Computed properties of LaFeC2 (Cc)

LaFeC2 was derived from CeCoC2 (Cc) by replacing Co by Fe, then replacing Ce by La.

Our DFT code relaxed the cell in r2SCAN, with our DFT code's soft PAW datasets, plane waves to 500 eV, Gaussian smearing of 0.1 eV. That geometry also served for TASK (VASP). A copy was also relaxed with PBEsol (VASP) and the machine-learned potential PET-OMat-S.

Computing times, on virtual CPUs of a shared AMD EPYC server
Method | k-points | One run
r2SCAN (our DFT code) | 11×11×6 | 1.9 min on 8 CPUs
r2SCAN (VASP) | 11×11×6 | not given
PBEsol (VASP) | 11×11×6 | not given
TASK (VASP) | 11×11×6 | not given
r2SCAN+rVV10 (VASP) | 11×11×6 | not given
HSE06 (our DFT code) | 6×6×3 | 7.2 min on 2 CPUs
HISS (our DFT code) | 6×6×3 | 8.2 min on 2 CPUs
PET-OMat-S | n/a | under 1 s on 1 CPU
PBEsol+DMFT (w2dynamics) | 10×10×6 | not given
One run is the wall time to compute the 8-atom cell from scratch, at fixed geometry with those k-points, plus any analysis of its bands, orbitals and charges, which differs between methods. DMFT's k-points and times are for primitive cells, which can have fewer atoms, and one run covers its bands and all the iterations of its loop.

r2SCAN tends to overstate a metal's moments. The formation energy's elemental references include diamond-cubic C. TASK is a meta-GGA for band gaps, whose exchange depends strongly on the kinetic energy density, with LDA correlation. The density of states is a broadened average over interpolated bands, and can be 20% or more from the value at the Fermi level itself. The spins were started parallel, and another order may lie lower.

The crystal is monoclinic, Cc (No. 9), with a = 5.518 Å, b = 5.503 Å, c = 7.512 Å, β = 102.5°. Its sites are C 4a (0.168, 0.683, 0.225), 4a (0.023, 0.576, 0.071); Fe 4a (0.450, 0.062, 0.803); La 4a (0.494, 0.578, 0.006).

Formation energy (eV/atom): r2SCAN gives −0.242, PBEsol gives −0.238, PET-OMat-S gives −0.219
Spin moment per atom (μB): r2SCAN gives 0.30, PBEsol gives 0.22, TASK gives 0.35
Volume per atom (Å³): r2SCAN gives 13.92, PBEsol gives 13.27, PET-OMat-S gives 13.65
Bulk modulus (GPa): PET-OMat-S gives 135
Density of states at E_F (states/eV per atom): r2SCAN gives 0.39, PBEsol gives 0.64, TASK gives 0.52

It has no band gap in r2SCAN. LDA in our DFT code disagrees on the spin moment per atom, giving 0.00 μB. Dynamical mean-field theory (PBEsol+DMFT in w2dynamics; U = 6.6 eV and J = 0.82 eV on Fe d; no 4f states) describes the paramagnet at 600 K. Such results depend on U and J. The paramagnet is a Fermi liquid. It has a mass enhancement of 2.1 and unscreened d moments of up to 0.9 μB.

At 0 K, PET-OMat-S finds no imaginary vibration in a supercell of 32 atoms.